Relaxed structures: GaAlAsSb

One point defect at a time was put into GaAlAsSb: As-on-Al antisite (site 1 of 3); As vacancy (site 2 of 3); Sb-on-As antisite (site 2 of 3). The perfect cell has 36 atoms. Its lattice was held, and the atoms relaxed.

GaAlAsSb (P1), relaxed in r2SCAN:
36
Lattice="1.9221 4.1874 -8.1593 7.1535 2.0937 8.1465 9.0756 -6.2812 -0.0128" pbc="T T T"
Al 7.621 0 -6.926
Sb 12.009 -2.094 -5.828
Al 4.491 2.093 -5.421
Sb 8.534 0.001 -4.445
Ga 10.053 -2.093 -4.103
As 14.344 0.001 -3.029
As 5.268 2.094 -3.016
Al 6.588 0.001 -2.639
Al 6.588 4.188 -2.639
Sb 10.986 -2.094 -1.68
Sb 1.91 -0.001 -1.667
Sb 10.986 2.093 -1.68
Ga 12.508 -0.001 -1.325
Ga 3.433 2.093 -1.312
As 7.57 -4.188 -0.369
As 7.57 0 -0.369
As 7.57 4.187 -0.369
Ga 18.002 -0.001 -0.056
Ga 8.927 -2.094 -0.043
Ga 8.927 2.093 -0.043
As 4.37 -2.094 0.99
As 13.445 0 0.978
As 4.37 2.094 0.99
Al 14.774 -2.093 1.221
Al 5.699 0 1.234
Sb 10.087 -2.094 2.331
Sb 10.087 2.093 2.331
Al 11.644 -4.188 2.725
Al 11.644 0 2.725
Sb 15.687 -2.093 3.702
Sb 6.612 0.001 3.715
Ga 8.131 -2.093 4.056
Ga 8.131 2.094 4.056
As 12.422 0.001 5.13
Al 13.742 -2.093 5.507
Ga 10.586 -0.001 6.834

GaAlAsSb (P1), relaxed in PBEsol:
36
Lattice="1.9179 4.1827 -8.1432 7.1197 2.0914 8.1261 9.0376 -6.2741 -0.0171" pbc="T T T"
Al 7.593 0 -6.916
Sb 11.963 -2.092 -5.824
Al 4.478 2.091 -5.41
Sb 8.498 0.001 -4.439
Ga 10.012 -2.091 -4.102
As 14.282 0.001 -3.025
As 5.244 2.092 -3.008
Al 6.56 0.001 -2.635
Al 6.56 4.183 -2.635
Sb 10.939 -2.092 -1.682
Sb 1.901 -0.001 -1.665
Sb 10.939 2.091 -1.682
Ga 12.453 -0.001 -1.327
Ga 3.415 2.09 -1.31
As 7.546 -4.183 -0.371
As 7.546 0 -0.371
As 7.546 4.183 -0.371
Ga 17.927 -0.001 -0.065
Ga 8.889 -2.092 -0.048
Ga 8.889 2.091 -0.048
As 4.352 -2.091 0.984
As 13.39 0 0.967
As 4.352 2.092 0.984
Al 14.712 -2.091 1.21
Al 5.675 0 1.227
Sb 10.045 -2.092 2.319
Sb 10.045 2.09 2.319
Al 11.598 -4.183 2.716
Al 11.598 -0.001 2.716
Sb 15.617 -2.09 3.687
Sb 6.58 0.001 3.704
Ga 8.094 -2.091 4.042
Ga 8.094 2.092 4.042
As 12.364 0.001 5.118
Al 13.68 -2.091 5.491
Ga 10.535 -0.001 6.816

A neutral As-on-Al antisite (site 1 of 3) in GaAlAsSb (P1), 36-atom cell, relaxed in r2SCAN:
36
Lattice="1.9221 4.1874 -8.1593 7.1535 2.0937 8.1465 9.0756 -6.2812 -0.0128" pbc="T T T"
Al 7.635 0.01 -6.929
Sb 11.988 -2.13 -5.822
Al 4.501 2.083 -5.419
Sb 8.544 0.019 -4.447
Ga 10.045 -2.076 -4.079
As 14.275 -0.188 -3.099
As 5.261 2.085 -3.015
Al 6.608 0.056 -2.633
Al 6.579 4.131 -2.642
Sb 10.988 -2.098 -1.666
Sb 1.899 -0.002 -1.651
Sb 11.007 2.097 -1.681
Ga 12.517 -0.014 -1.353
Ga 3.433 2.086 -1.318
As 7.588 0.007 -0.364
As 7.547 4.179 -0.366
As 7.66 -4.176 -0.276
Ga 8.964 -2.063 -0.006
Ga 18.001 -0.037 -0.038
Ga 8.929 2.106 -0.046
As 4.376 -2.092 0.978
As 13.454 0.017 0.953
As 4.366 2.078 0.983
Al 14.74 -2.096 1.22
Al 5.712 -0.004 1.231
Sb 10.062 2.11 2.326
Sb 10.134 -2.081 2.355
Al 11.626 -4.23 2.69
Al 11.651 0.047 2.696
Sb 15.696 -2.095 3.709
Sb 6.61 -0.017 3.718
Ga 8.16 -2.089 4.053
Ga 8.121 2.069 4.078
As 12.369 0.191 5.074
As 13.675 -2.09 5.536
Ga 10.597 0.017 6.816

A neutral As-on-Al antisite (site 1 of 3) in GaAlAsSb (P1), 36-atom cell, relaxed in PBEsol:
36
Lattice="1.9179 4.1827 -8.1432 7.1197 2.0914 8.1261 9.0376 -6.2741 -0.0171" pbc="T T T"
Al 7.607 0.011 -6.922
Sb 11.944 -2.129 -5.815
Al 4.49 2.08 -5.406
Sb 8.506 0.019 -4.443
Ga 10.003 -2.073 -4.077
As 14.221 -0.166 -3.094
As 5.237 2.084 -3.006
Al 6.58 0.054 -2.628
Al 6.551 4.131 -2.635
Sb 10.943 -2.094 -1.669
Sb 10.954 2.095 -1.681
Sb 1.892 -0.004 -1.648
Ga 12.461 -0.009 -1.355
Ga 3.415 2.083 -1.316
As 7.562 0.007 -0.365
As 7.522 4.176 -0.364
As 7.632 -4.171 -0.287
Ga 8.925 -2.06 -0.014
Ga 17.926 -0.036 -0.045
Ga 8.889 2.104 -0.046
As 13.399 0.018 0.94
As 4.356 -2.09 0.971
As 4.349 2.076 0.975
Al 14.678 -2.093 1.211
Al 5.686 -0.004 1.225
Sb 10.089 -2.079 2.341
Sb 10.022 2.106 2.319
Al 11.578 -4.223 2.677
Al 11.605 0.043 2.684
Sb 15.628 -2.094 3.692
Sb 6.575 -0.018 3.708
Ga 8.122 -2.086 4.039
Ga 8.085 2.065 4.064
As 12.319 0.17 5.064
As 13.616 -2.089 5.516
Ga 10.545 0.013 6.798

A neutral As vacancy (site 2 of 3) in GaAlAsSb (P1), 36-atom cell, relaxed in r2SCAN:
35
Lattice="1.9221 4.1874 -8.1593 7.1535 2.0937 8.1465 9.0756 -6.2812 -0.0128" pbc="T T T"
Al 7.659 0.011 -6.88
Sb 11.903 -2.182 -5.793
Al 4.492 2.064 -5.428
Sb 8.53 0.019 -4.394
Ga 9.969 -2.122 -3.971
Ga 10 2.139 -3.972
As 5.227 2.057 -3.02
Al 6.581 -0.001 -2.6
Al 6.313 4.237 -2.467
Sb 11.2 -1.883 -1.687
Ga 13.463 0.015 -1.71
Sb 11.203 1.895 -1.677
Sb 1.859 -0.019 -1.649
Ga 3.361 2.109 -1.391
As 7.607 -4.14 -0.339
As 7.569 0.007 -0.329
As 7.573 4.129 -0.327
Ga 9.03 -2.021 -0.112
Ga 17.935 -0.019 -0.07
Ga 9.037 2.037 -0.083
As 13.525 0.016 0.904
As 4.405 2.091 0.909
As 4.361 -2.108 0.981
Al 14.796 -2.068 1.306
Al 5.688 -0.034 1.296
Al 11.394 -4.197 2.129
Sb 10.028 -2.002 2.37
Sb 10.049 2.079 2.358
Al 11.707 0.029 2.669
Sb 15.529 -2.143 3.854
Sb 6.438 0.032 3.851
Ga 8.053 2.079 4.08
As 12.385 0.042 5.124
Al 13.487 -2.125 5.678
Ga 10.541 -0.024 6.82

A neutral As vacancy (site 2 of 3) in GaAlAsSb (P1), 36-atom cell, relaxed in PBEsol:
35
Lattice="1.9179 4.1827 -8.1432 7.1197 2.0914 8.1261 9.0376 -6.2741 -0.0171" pbc="T T T"
Al 7.633 0.01 -6.88
Sb 11.848 -2.186 -5.778
Al 4.482 2.061 -5.42
Sb 8.494 0.017 -4.392
Ga 9.955 2.139 -3.953
Ga 9.926 -2.122 -3.95
As 5.207 2.06 -3.013
Al 6.553 -0.002 -2.596
Al 6.261 4.26 -2.467
Sb 11.172 -1.855 -1.676
Ga 13.425 0.015 -1.742
Sb 11.173 1.863 -1.671
Sb 1.85 -0.016 -1.644
Ga 3.346 2.114 -1.38
As 7.583 -4.132 -0.356
As 7.544 0.003 -0.328
As 7.547 4.124 -0.339
Ga 9 -2.021 -0.115
Ga 17.857 -0.015 -0.074
Ga 9 2.033 -0.094
As 13.463 0.016 0.863
As 4.396 2.091 0.907
As 4.344 -2.107 0.965
Al 14.74 -2.061 1.297
Al 5.667 -0.036 1.3
Al 11.356 -4.195 2.155
Sb 10.003 2.079 2.345
Sb 9.978 -1.997 2.369
Al 11.662 0.029 2.645
Sb 15.451 -2.138 3.848
Sb 6.4 0.032 3.855
Ga 8.014 2.079 4.067
As 12.328 0.036 5.099
Al 13.401 -2.149 5.653
Ga 10.489 -0.029 6.79

A neutral Sb-on-As antisite (site 2 of 3) in GaAlAsSb (P1), 36-atom cell, relaxed in r2SCAN:
36
Lattice="1.9221 4.1874 -8.1593 7.1535 2.0937 8.1465 9.0756 -6.2812 -0.0128" pbc="T T T"
Al 7.615 0.001 -6.917
Sb 12.001 -2.109 -5.867
Al 4.491 2.09 -5.438
Sb 8.537 0.001 -4.442
Ga 10.079 -2.075 -4.114
Sb 14.326 0 -3.039
As 5.264 2.063 -3.044
Al 6.588 0.005 -2.64
Al 6.655 4.069 -2.629
Sb 10.956 -2.109 -1.668
Sb 1.909 0.001 -1.666
Sb 10.956 2.107 -1.66
Ga 3.438 2.096 -1.344
Ga 12.409 -0.001 -1.221
As 7.567 0.008 -0.374
As 7.57 4.168 -0.35
As 7.578 -4.177 -0.337
Ga 17.987 -0.014 -0.075
Ga 8.906 -2.083 -0.033
Ga 8.918 2.095 -0.015
As 4.395 2.092 0.936
As 4.371 -2.094 0.991
As 13.433 0.003 1.025
Al 14.768 -2.087 1.226
Al 5.704 -0.006 1.23
Sb 10.089 -2.073 2.311
Sb 10.09 2.086 2.346
Al 11.614 -4.189 2.562
Al 11.648 0.003 2.764
Sb 15.715 -2.072 3.697
Sb 6.644 -0.021 3.703
Ga 8.157 -2.113 4.053
Ga 8.128 2.094 4.061
As 12.417 0.033 5.155
Al 13.812 -1.98 5.534
Ga 10.579 -0.001 6.847

A neutral Sb-on-As antisite (site 2 of 3) in GaAlAsSb (P1), 36-atom cell, relaxed in PBEsol:
36
Lattice="1.9179 4.1827 -8.1432 7.1197 2.0914 8.1261 9.0376 -6.2741 -0.0171" pbc="T T T"
Al 7.586 0 -6.908
Sb 11.955 -2.106 -5.864
Al 4.477 2.088 -5.429
Sb 8.501 0.001 -4.437
Ga 10.04 -2.071 -4.112
Sb 14.265 0 -3.037
As 5.238 2.061 -3.039
Al 6.56 0.006 -2.636
Al 6.627 4.064 -2.627
Sb 10.908 -2.107 -1.669
Sb 1.9 0.001 -1.663
Sb 10.908 2.105 -1.662
Ga 3.421 2.094 -1.343
Ga 12.353 -0.002 -1.222
As 7.543 0.009 -0.376
As 7.544 4.164 -0.352
As 7.553 -4.173 -0.338
Ga 17.911 -0.014 -0.085
Ga 8.867 -2.081 -0.037
Ga 8.88 2.093 -0.018
As 4.382 2.09 0.928
As 4.354 -2.092 0.984
As 13.376 0.003 1.016
Al 14.706 -2.084 1.216
Al 5.681 -0.007 1.225
Sb 10.049 -2.071 2.298
Sb 10.048 2.083 2.334
Al 11.569 -4.184 2.551
Al 11.601 0.003 2.757
Sb 15.647 -2.068 3.682
Sb 6.614 -0.022 3.693
Ga 8.122 -2.112 4.037
Ga 8.091 2.093 4.048
As 12.358 0.033 5.144
Al 13.751 -1.978 5.517
Ga 10.526 -0.002 6.83
